Computed properties of PbSr3F8 (C2/m)

This crystal was modelled from BaSr3F8 (C2/m; itself made from SrF2 by substitution) by replacing Ba by Pb.

PBEsol: plane-wave DFT (VASP), gave the structure
HSE06@PBE: hybrid DFT (GPAW), at the PBEsol geometry
PET-MAD-S 1.6: machine-learned potential, relaxed for itself

Computing times, on virtual CPUs of a shared server
Method | k-points | One run
PBEsol (VASP) | 6×6×4 | not given
HSE06@PBE (GPAW) | 4×4×2 | 7.4 min on 6 CPUs
PET-MAD-S 1.6 | n/a | under 1 s on 1 CPU
One run is the wall time to compute the 12-atom cell from scratch, at fixed geometry with those k-points, plus any analysis of its bands, orbitals and charges, which differs between methods.

Spin-orbit coupling is left out of the properties listed below, though the crystal holds Pb.

data_PbSr3F8
_symmetry_space_group_name_H-M 'C2/m'
_symmetry_Int_Tables_number 12
_cell_length_a 13.595
_cell_length_b 4.101
_cell_length_c 7.103
_cell_angle_alpha 90
_cell_angle_beta 99.98
_cell_angle_gamma 90
loop_
_atom_site_label
_atom_site_fract_x
_atom_site_fract_y
_atom_site_fract_z
F1 0.3124 0 0.4375
F2 0.5642 0 0.1925
F3 0.1899 0 0.0635
F4 0.0633 0 0.6834
Sr1 0 0.5 0.5
Sr2 0.2493 0 0.7487
Pb1 0 0 0

Sr has 8 F at 2.49 to 2.51 Å; Pb has 8 F at 2.53 to 2.54 Å.

Band gap (eV): PBEsol gives 5.04, HSE06@PBE gives 6.41
Formation energy (eV/atom): PBEsol gives −3.565, PET-MAD-S 1.6 gives −3.856
Volume per atom (Å³): PBEsol gives 16.25, PET-MAD-S 1.6 gives 16.49
Bulk modulus (GPa): PET-MAD-S 1.6 gives 74
Harmonic-mean electron mass (m_e): PBEsol gives 0.794

In PBEsol the gap is indirect; the valence edge is mainly F p and Pb s.

At 0 K, PET-MAD-S 1.6 finds no imaginary vibration at the zone centre.